Relaxed structures: In8Se7S

Shear strain was applied to In8Se7S between [11-20] and [0001]. The strain is the decrease of the right angle between them, in hundredths of a radian. Only the atoms relaxed in the strained cells.

In8Se7S (P3m1), +0.75% shear strain between [11-20] and [0001], relaxed in PBE+D3(BJ) (VASP):
16
Lattice="2.0094 0.0075 3.4803 2.0094 0.0075 -3.4803 0.1241 33.0863 0" pbc="T T T"
In 2.04 6.968 -1.16
In 2.041 9.76 -1.16
In 2.102 23.382 -1.16
In 2.102 26.173 -1.16
Se 4.017 2.729 -0.001
S 0.063 13.934 0
Se 4.078 19.144 -0.001
Se 0.127 30.415 -0.001
In 2.012 1.425 1.16
Se 2.044 5.673 1.161
Se 2.037 11.051 1.161
In 2.069 15.042 1.16
In 2.073 17.841 1.16
Se 2.106 22.086 1.161
Se 2.098 27.468 1.161
In 2.132 31.72 1.16

In8Se7S (P3m1), +1.5% shear strain between [11-20] and [0001], relaxed in PBE+D3(BJ) (VASP):
16
Lattice="2.0094 0.0151 3.4803 2.0094 0.0151 -3.4803 0.2481 33.0863 0" pbc="T T T"
In 2.073 6.976 -1.157
In 2.072 9.767 -1.157
In 2.196 23.389 -1.157
In 2.193 26.181 -1.157
Se 4.014 2.744 -0.003
S 0.127 13.933 -0.003
Se 4.136 19.158 -0.003
Se 0.255 30.416 -0.003
In 2.014 1.434 1.157
Se 2.081 5.68 1.163
Se 2.065 11.058 1.163
In 2.129 15.049 1.157
In 2.135 17.848 1.157
Se 2.204 22.094 1.163
Se 2.186 27.475 1.163
In 2.256 31.728 1.157

In8Se7S (P3m1), +2.25% shear strain between [11-20] and [0001], relaxed in PBE+D3(BJ) (VASP):
16
Lattice="2.0094 0.0226 3.4803 2.0094 0.0226 -3.4803 0.3722 33.0863 0" pbc="T T T"
In 2.108 6.984 -1.151
In 2.102 9.774 -1.151
In 2.29 23.397 -1.152
In 2.285 26.188 -1.152
Se 4.011 2.76 -0.009
S 0.191 13.933 -0.008
Se 4.193 19.172 -0.008
Se 0.384 30.418 -0.009
In 2.015 1.442 1.151
Se 2.119 5.689 1.169
Se 2.091 11.064 1.169
In 2.188 15.056 1.152
In 2.197 17.854 1.152
Se 2.301 22.102 1.168
Se 2.273 27.483 1.168
In 2.379 31.737 1.151
